Relaxed structures: SnSi3C4

In SnSi3C4, one Sn atom in 4 was replaced by Al, P or Ga. All runs used one cell of 32 atoms, in which the atoms and the lattice relaxed.

Al substituting for Sn in SnSi3C4 (P-43m), 1 in 4, relaxed in PBEsol (VASP):
{"group": "I-43m", "cell": {"a": 8.993}, "sites": [["Al", "2a", 0, 0, 0], ["C", "8c", 0.1275, 0.1275, 0.1275], ["C", "24g", 0.1338, 0.3647, 0.3647], ["Si", "24g", 0.0001, 0.2471, 0.7529], ["Sn", "6b", 0, 0, 0.5]]}

P substituting for Sn in SnSi3C4 (P-43m), 1 in 4, spin-polarized, relaxed in PBEsol (VASP):
{"group": "I-43m", "cell": {"a": 8.946}, "sites": [["C", "8c", 0.1177, 0.1177, 0.1177], ["C", "24g", 0.1327, 0.3627, 0.3627], ["P", "2a", 0, 0, 0], ["Si", "24g", 0.004, 0.2475, 0.7525], ["Sn", "6b", 0, 0, 0.5]]}

Ga substituting for Sn in SnSi3C4 (P-43m), 1 in 4, relaxed in PBEsol (VASP):
{"group": "I-43m", "cell": {"a": 8.997}, "sites": [["C", "8c", 0.1284, 0.1284, 0.1284], ["C", "24g", 0.1339, 0.3648, 0.3648], ["Ga", "2a", 0, 0, 0], ["Si", "24g", 0.0001, 0.2474, 0.7526], ["Sn", "6b", 0, 0, 0.5]]}
